Relaxed structures: InGa5As6

One point defect at a time was put into InGa5As6: Ga vacancy (site 2 of 2); In-on-Ga antisite (site 2 of 2). The perfect cell has 36 atoms. Its lattice was held, and the atoms relaxed.

A neutral Ga vacancy (site 2 of 2) in InGa5As6 (P31m), 36-atom cell, relaxed in PBEsol (VASP):
{"group": "R3", "cell": {"a": 12.119, "c": 19.961}, "sites": [["As", "3a", 0, 0, 0.0419], ["As", "3a", 0, 0, 0.3896], ["As", "3a", 0, 0, 0.7113], ["As", "9b", 0.0003, 0.3358, 0.0427], ["As", "9b", 0.0019, 0.6683, 0.3682], ["As", "9b", 0.0839, 0.1857, 0.5405], ["As", "9b", 0.098, 0.2176, 0.8773], ["As", "9b", 0.1002, 0.2164, 0.2097], ["Ga", "3a", 0, 0, 0.1648], ["Ga", "3a", 0, 0, 0.8348], ["Ga", "9b", 0.0016, 0.3256, 0.5006], ["Ga", "9b", 0.1032, 0.2106, 0.3339], ["Ga", "9b", 0.1067, 0.219, 0.6633], ["Ga", "9b", 0.1087, 0.2225, 0.0008], ["In", "9b", 0.0045, 0.6758, 0.5009]]}

A neutral In-on-Ga antisite (site 2 of 2) in InGa5As6 (P31m), 36-atom cell, relaxed in PBEsol (VASP):
{"group": "R3", "cell": {"a": 12.119, "c": 19.961}, "sites": [["As", "3a", 0, 0, 0.0431], ["As", "3a", 0, 0, 0.3692], ["As", "3a", 0, 0, 0.7098], ["As", "9b", 0.001, 0.3341, 0.0436], ["As", "9b", 0.0011, 0.6668, 0.0353], ["As", "9b", 0.0991, 0.2171, 0.2089], ["As", "9b", 0.1002, 0.2161, 0.877], ["As", "9b", 0.1038, 0.227, 0.5466], ["Ga", "3a", 0, 0, 0.1667], ["Ga", "3a", 0, 0, 0.8334], ["Ga", "9b", 0.001, 0.336, 0.5], ["Ga", "9b", 0.1079, 0.2206, 0.0001], ["Ga", "9b", 0.1085, 0.2224, 0.3315], ["Ga", "9b", 0.1086, 0.2223, 0.6688], ["In", "3a", 0, 0, 0.4991], ["In", "9b", 0.0001, 0.667, 0.833]]}
